Relaxed structures: Cd3ZnTe3S

A uniaxial stress strained Cd3ZnTe3S along [001]. Positive strain is tensile. Indices refer to the conventional cell of the ordered crystal (Pmm2). The atoms and the rest of the lattice relaxed, so that the only stress is the imposed one.

Cd3ZnTe3S (Pmm2), relaxed in PBEsol+D3 (SIESTA):
{"group": "Pmm2", "cell": {"a": 4.283, "b": 8.914, "c": 5.965}, "sites": [["Cd", "1c", 0.5, 0, 0.5225], ["Cd", "2g", 0, 0.2788, 0.0226], ["S", "1b", 0, 0.5, 0.2797], ["Te", "1a", 0, 0, 0.2305], ["Te", "2h", 0.5, 0.2737, 0.7325], ["Zn", "1d", 0.5, 0.5, 0.4571]]}

Cd3ZnTe3S (Pmm2), -2% uniaxial strain along [001], relaxed in HSE06 (our DFT code):
{"group": "Pmm2", "cell": {"a": 4.444, "b": 9.065, "c": 6.111}, "sites": [["Cd", "1c", 0.5, 0, 0.5128], ["Cd", "2g", 0, 0.2783, 0.018], ["S", "1b", 0, 0.5, 0.2779], ["Te", "1a", 0, 0, 0.2338], ["Te", "2h", 0.5, 0.2712, 0.7364], ["Zn", "1d", 0.5, 0.5, 0.4668]]}

Cd3ZnTe3S (Pmm2), -2% uniaxial strain along [001], relaxed in PBEsol (our DFT code):
{"group": "Pmm2", "cell": {"a": 4.393, "b": 8.971, "c": 6.028}, "sites": [["Cd", "1c", 0.5, 0, 0.5135], ["Cd", "2g", 0, 0.2793, 0.0187], ["S", "1b", 0, 0.5, 0.2809], ["Te", "1a", 0, 0, 0.232], ["Te", "2h", 0.5, 0.2718, 0.7356], ["Zn", "1d", 0.5, 0.5, 0.4651]]}

Cd3ZnTe3S (Pmm2), -2% uniaxial strain along [001], relaxed in r2SCAN (our DFT code):
{"group": "Pmm2", "cell": {"a": 4.434, "b": 9.073, "c": 6.08}, "sites": [["Cd", "1c", 0.5, 0, 0.5132], ["Cd", "2g", 0, 0.2793, 0.0188], ["S", "1b", 0, 0.5, 0.2808], ["Te", "1a", 0, 0, 0.2316], ["Te", "2h", 0.5, 0.272, 0.735], ["Zn", "1d", 0.5, 0.5, 0.4667]]}

Cd3ZnTe3S (Pmm2), -1% uniaxial strain along [001], relaxed in HSE06 (our DFT code):
{"group": "Pmm2", "cell": {"a": 4.426, "b": 9.03, "c": 6.173}, "sites": [["Cd", "1c", 0.5, 0, 0.5131], ["Cd", "2g", 0, 0.2781, 0.0177], ["S", "1b", 0, 0.5, 0.2772], ["Te", "1a", 0, 0, 0.2345], ["Te", "2h", 0.5, 0.2713, 0.7365], ["Zn", "1d", 0.5, 0.5, 0.4668]]}

Cd3ZnTe3S (Pmm2), -1% uniaxial strain along [001], relaxed in PBEsol (our DFT code):
{"group": "Pmm2", "cell": {"a": 4.375, "b": 8.937, "c": 6.09}, "sites": [["Cd", "1c", 0.5, 0, 0.5138], ["Cd", "2g", 0, 0.2791, 0.0184], ["S", "1b", 0, 0.5, 0.2802], ["Te", "1a", 0, 0, 0.2328], ["Te", "2h", 0.5, 0.272, 0.7357], ["Zn", "1d", 0.5, 0.5, 0.4652]]}

Cd3ZnTe3S (Pmm2), -1% uniaxial strain along [001], relaxed in r2SCAN (our DFT code):
{"group": "Pmm2", "cell": {"a": 4.416, "b": 9.038, "c": 6.142}, "sites": [["Cd", "1c", 0.5, 0, 0.5134], ["Cd", "2g", 0, 0.2792, 0.0185], ["S", "1b", 0, 0.5, 0.2801], ["Te", "1a", 0, 0, 0.2323], ["Te", "2h", 0.5, 0.2721, 0.7351], ["Zn", "1d", 0.5, 0.5, 0.4668]]}

Cd3ZnTe3S (Pmm2), +1% uniaxial strain along [001], relaxed in HSE06 (our DFT code):
{"group": "Pmm2", "cell": {"a": 4.392, "b": 8.963, "c": 6.298}, "sites": [["Cd", "1c", 0.5, 0, 0.5135], ["Cd", "2g", 0, 0.2778, 0.0173], ["S", "1b", 0, 0.5, 0.276], ["Te", "1a", 0, 0, 0.2358], ["Te", "2h", 0.5, 0.2716, 0.7367], ["Zn", "1d", 0.5, 0.5, 0.4668]]}

Cd3ZnTe3S (Pmm2), +1% uniaxial strain along [001], relaxed in PBEsol (our DFT code):
{"group": "Pmm2", "cell": {"a": 4.339, "b": 8.869, "c": 6.213}, "sites": [["Cd", "1c", 0.5, 0, 0.5143], ["Cd", "2g", 0, 0.2788, 0.0179], ["S", "1b", 0, 0.5, 0.2788], ["Te", "1a", 0, 0, 0.2343], ["Te", "2h", 0.5, 0.2723, 0.7358], ["Zn", "1d", 0.5, 0.5, 0.4652]]}

Cd3ZnTe3S (Pmm2), +1% uniaxial strain along [001], relaxed in r2SCAN (our DFT code):
{"group": "Pmm2", "cell": {"a": 4.381, "b": 8.969, "c": 6.266}, "sites": [["Cd", "1c", 0.5, 0, 0.5138], ["Cd", "2g", 0, 0.2789, 0.018], ["S", "1b", 0, 0.5, 0.2789], ["Te", "1a", 0, 0, 0.2337], ["Te", "2h", 0.5, 0.2723, 0.7353], ["Zn", "1d", 0.5, 0.5, 0.4669]]}

Cd3ZnTe3S (Pmm2), +2% uniaxial strain along [001], relaxed in HSE06 (our DFT code):
{"group": "Pmm2", "cell": {"a": 4.375, "b": 8.93, "c": 6.36}, "sites": [["Cd", "1c", 0.5, 0, 0.5137], ["Cd", "2g", 0, 0.2776, 0.017], ["S", "1b", 0, 0.5, 0.2755], ["Te", "1a", 0, 0, 0.2364], ["Te", "2h", 0.5, 0.2717, 0.7367], ["Zn", "1d", 0.5, 0.5, 0.4668]]}

Cd3ZnTe3S (Pmm2), +2% uniaxial strain along [001], relaxed in PBEsol (our DFT code):
{"group": "Pmm2", "cell": {"a": 4.322, "b": 8.836, "c": 6.274}, "sites": [["Cd", "1c", 0.5, 0, 0.5145], ["Cd", "2g", 0, 0.2786, 0.0176], ["S", "1b", 0, 0.5, 0.2782], ["Te", "1a", 0, 0, 0.235], ["Te", "2h", 0.5, 0.2725, 0.7359], ["Zn", "1d", 0.5, 0.5, 0.4653]]}

Cd3ZnTe3S (Pmm2), +2% uniaxial strain along [001], relaxed in r2SCAN (our DFT code):
{"group": "Pmm2", "cell": {"a": 4.364, "b": 8.935, "c": 6.328}, "sites": [["Cd", "1c", 0.5, 0, 0.5139], ["Cd", "2g", 0, 0.2788, 0.0178], ["S", "1b", 0, 0.5, 0.2784], ["Te", "1a", 0, 0, 0.2343], ["Te", "2h", 0.5, 0.2724, 0.7354], ["Zn", "1d", 0.5, 0.5, 0.467]]}

Cd3ZnTe3S (Pmm2), +2% uniaxial strain along [001], relaxed in PBEsol+D3 (SIESTA):
{"group": "Pmm2", "cell": {"a": 4.247, "b": 8.838, "c": 6.083}, "sites": [["Cd", "1c", 0.5, 0, 0.5226], ["Cd", "2g", 0, 0.2786, 0.022], ["S", "1b", 0, 0.5, 0.2784], ["Te", "1a", 0, 0, 0.232], ["Te", "2h", 0.5, 0.2742, 0.733], ["Zn", "1d", 0.5, 0.5, 0.4571]]}

Cd3ZnTe3S (Pmm2), +2% uniaxial strain along [001], other dimensions held, relaxed in HSE06 (our DFT code):
{"group": "Pmm2", "cell": {"a": 4.409, "b": 8.997, "c": 6.36}, "sites": [["Cd", "1c", 0.5, 0, 0.5126], ["Cd", "2g", 0, 0.2777, 0.017], ["S", "1b", 0, 0.5, 0.2751], ["Te", "1a", 0, 0, 0.2364], ["Te", "2h", 0.5, 0.2713, 0.7369], ["Zn", "1d", 0.5, 0.5, 0.4681]]}

Cd3ZnTe3S (Pmm2), +2% uniaxial strain along [001], other dimensions held, relaxed in PBEsol (our DFT code):
{"group": "Pmm2", "cell": {"a": 4.357, "b": 8.903, "c": 6.274}, "sites": [["Cd", "1c", 0.5, 0, 0.5135], ["Cd", "2g", 0, 0.2787, 0.0175], ["S", "1b", 0, 0.5, 0.2778], ["Te", "1a", 0, 0, 0.235], ["Te", "2h", 0.5, 0.272, 0.7361], ["Zn", "1d", 0.5, 0.5, 0.4665]]}

Cd3ZnTe3S (Pmm2), +2% uniaxial strain along [001], other dimensions held, relaxed in r2SCAN (our DFT code):
{"group": "Pmm2", "cell": {"a": 4.398, "b": 9.003, "c": 6.328}, "sites": [["Cd", "1c", 0.5, 0, 0.5129], ["Cd", "2g", 0, 0.2788, 0.0177], ["S", "1b", 0, 0.5, 0.278], ["Te", "1a", 0, 0, 0.2343], ["Te", "2h", 0.5, 0.272, 0.7356], ["Zn", "1d", 0.5, 0.5, 0.4682]]}
